Relaxed structures: Pt3Ni4

Films of Pt3Ni4 with (100) faces were cut to different thicknesses. Each has the bulk's composition, and bare surfaces. Indices refer to the conventional cell of the ordered crystal (C2/m). On the cubic axes of the simpler crystal in which Ni and Pt aren't told apart, (100) is of the type {211}. The in-plane lattice was held at the bulk's, and all atoms relaxed.

The (100) surface of Pt3Ni4 (C2/m), 5.3 Å film, spin-polarized, relaxed in PBE (VASP):
7
Lattice="2.695 0 0 0 6.4107 0 0 0 17.7509" pbc="T T F"
Pt 0 4.121 6.589
Ni 1.348 2.118 7.546
Ni 0 0.163 8.108
Pt 1.348 4.397 8.875
Ni 0 2.219 9.643
Ni 1.348 0.265 10.205
Pt 0 4.673 11.162

The (100) surface of Pt3Ni4 (C2/m), 10.7 Å film, spin-polarized, relaxed in PBE (VASP):
14
Lattice="2.695 0 0 0 6.4107 0 0 0 23.0955" pbc="T T F"
Pt 0 4.135 6.581
Ni 1.348 2.135 7.521
Ni 0 0.181 8.152
Pt 1.348 4.448 8.868
Ni 0 2.208 9.616
Ni 1.348 0.207 10.334
Pt 0 4.557 11.23
Pt 1.348 2.222 11.865
Ni 0 0.162 12.762
Ni 1.348 4.571 13.48
Pt 0 2.332 14.227
Ni 1.348 0.188 14.943
Ni 0 4.645 15.574
Pt 1.348 2.645 16.514

The (100) surface of Pt3Ni4 (C2/m), 16.0 Å film, spin-polarized, relaxed in PBE (VASP):
21
Lattice="2.695 0 0 0 6.4107 0 0 0 28.4401" pbc="T T F"
Pt 0 4.178 6.586
Ni 1.348 2.146 7.504
Ni 0 0.18 8.134
Pt 1.348 4.442 8.881
Ni 0 2.195 9.597
Ni 1.348 0.2 10.33
Pt 0 4.559 11.245
Pt 1.348 2.216 11.848
Ni 0 0.17 12.779
Ni 1.348 4.569 13.498
Pt 0 2.383 14.22
Ni 1.348 0.196 14.942
Ni 0 4.596 15.661
Pt 1.348 2.549 16.592
Pt 0 0.206 17.196
Ni 1.348 4.565 18.11
Ni 0 2.571 18.843
Pt 1.348 0.323 19.559
Ni 0 4.586 20.306
Ni 1.348 2.62 20.936
Pt 0 0.588 21.854
